Relaxed structures: Ta8Au

Films of Ta8Au with (110) faces were cut to different thicknesses. Each has the bulk's composition, and bare surfaces. The in-plane lattice was held at the bulk's, and all atoms relaxed.

The (110) surface of Ta8Au (I4/mmm), 6.8 Å film, relaxed in r2SCAN:
9
Lattice="7.0466 -0.0079 0 -0.8405 3.3455 0 0 0 17.5837" pbc="T T F"
Ta 0 0 6.517
Ta 4.431 1.113 6.607
Ta 1.775 2.224 6.607
Ta 2.175 0.546 8.792
Au -0.42 1.673 8.792
Ta 4.031 2.791 8.792
Ta 4.431 1.113 10.977
Ta 1.775 2.224 10.977
Ta 0 0 11.067

The (110) surface of Ta8Au (I4/mmm), 6.8 Å film, relaxed in PBEsol:
9
Lattice="7.0094 0 0 -0.8323 3.3129 0 0 0 17.5837" pbc="T T F"
Ta 0 0 6.545
Ta 4.398 1.105 6.604
Ta 1.779 2.208 6.604
Ta 2.164 0.544 8.792
Au -0.416 1.656 8.792
Ta 4.013 2.769 8.792
Ta 0 0 11.039
Ta 4.398 1.105 10.98
Ta 1.779 2.208 10.98

The (110) surface of Ta8Au (I4/mmm), 13.6 Å film, relaxed in r2SCAN:
18
Lattice="7.0466 -0.0079 0 -0.8405 3.3455 0 0 0 24.3818" pbc="T T F"
Ta 0 0 6.545
Ta 4.422 1.111 6.571
Ta 1.784 2.227 6.571
Ta 2.21 0.555 8.761
Au -0.42 1.673 8.811
Ta 3.996 2.782 8.761
Ta 4.43 1.113 11.045
Ta 1.776 2.225 11.045
Ta 0 0 11.092
Ta 2.197 0.552 13.337
Ta -0.42 1.673 13.29
Ta 4.01 2.786 13.337
Au 0 0 15.571
Ta 4.416 1.11 15.621
Ta 1.79 2.228 15.621
Ta 2.204 0.554 17.811
Ta -0.42 1.673 17.837
Ta 4.002 2.784 17.811

The (110) surface of Ta8Au (I4/mmm), 13.6 Å film, relaxed in PBEsol:
18
Lattice="7.0094 0 0 -0.8323 3.3129 0 0 0 24.3818" pbc="T T F"
Ta 0 0 6.582
Ta 4.396 1.104 6.591
Ta 1.781 2.209 6.591
Ta 2.197 0.552 8.775
Au -0.416 1.656 8.835
Ta 3.98 2.761 8.775
Ta 4.41 1.108 11.048
Ta 1.767 2.205 11.048
Ta 0 0 11.095
Ta 2.183 0.549 13.334
Ta -0.416 1.656 13.287
Ta 3.994 2.764 13.334
Au 0 0 15.547
Ta 4.396 1.104 15.607
Ta 1.781 2.208 15.607
Ta 2.197 0.552 17.791
Ta -0.416 1.656 17.8
Ta 3.98 2.761 17.791

The (110) surface of Ta8Au (I4/mmm), 20.4 Å film, relaxed in r2SCAN:
27
Lattice="7.0466 -0.0079 0 -0.8405 3.3455 0 0 0 31.18" pbc="T T F"
Ta 0 0 6.529
Ta 4.418 1.11 6.546
Ta 1.788 2.227 6.546
Ta 2.209 0.555 8.737
Ta 3.997 2.783 8.737
Au -0.42 1.673 8.8
Ta 4.428 1.112 11.02
Ta 1.778 2.225 11.02
Ta 0 0 11.08
Ta 2.203 0.553 13.309
Ta -0.42 1.673 13.29
Ta 4.003 2.784 13.309
Au 0 0 15.59
Ta 4.39 1.103 15.59
Ta 1.816 2.235 15.59
Ta 2.203 0.553 17.871
Ta -0.42 1.673 17.89
Ta 4.003 2.784 17.871
Ta 0 0 20.1
Ta 4.428 1.112 20.16
Ta 1.778 2.225 20.16
Ta 2.209 0.555 22.443
Au -0.42 1.673 22.38
Ta 3.997 2.783 22.443
Ta 4.418 1.11 24.634
Ta 1.788 2.227 24.634
Ta 0 0 24.651

The (110) surface of Ta8Au (I4/mmm), 20.4 Å film, relaxed in PBEsol:
27
Lattice="7.0094 0 0 -0.8323 3.3129 0 0 0 31.18" pbc="T T F"
Ta 0 0 6.587
Ta 4.393 1.104 6.584
Ta 1.784 2.209 6.584
Ta 2.196 0.552 8.768
Au -0.416 1.656 8.848
Ta 3.981 2.761 8.768
Ta 4.407 1.107 11.043
Ta 1.77 2.206 11.043
Ta 0 0 11.102
Ta 2.189 0.55 13.324
Ta -0.416 1.656 13.302
Ta 3.988 2.763 13.324
Au 0 0 15.59
Ta 4.368 1.097 15.59
Ta 1.809 2.216 15.59
Ta 2.189 0.55 17.856
Ta -0.416 1.656 17.878
Ta 3.988 2.763 17.856
Ta 0 0 20.078
Ta 4.407 1.107 20.137
Ta 1.77 2.206 20.137
Au -0.416 1.656 22.332
Ta 2.196 0.552 22.412
Ta 3.981 2.761 22.412
Ta 0 0 24.593
Ta 4.393 1.104 24.596
Ta 1.784 2.209 24.596
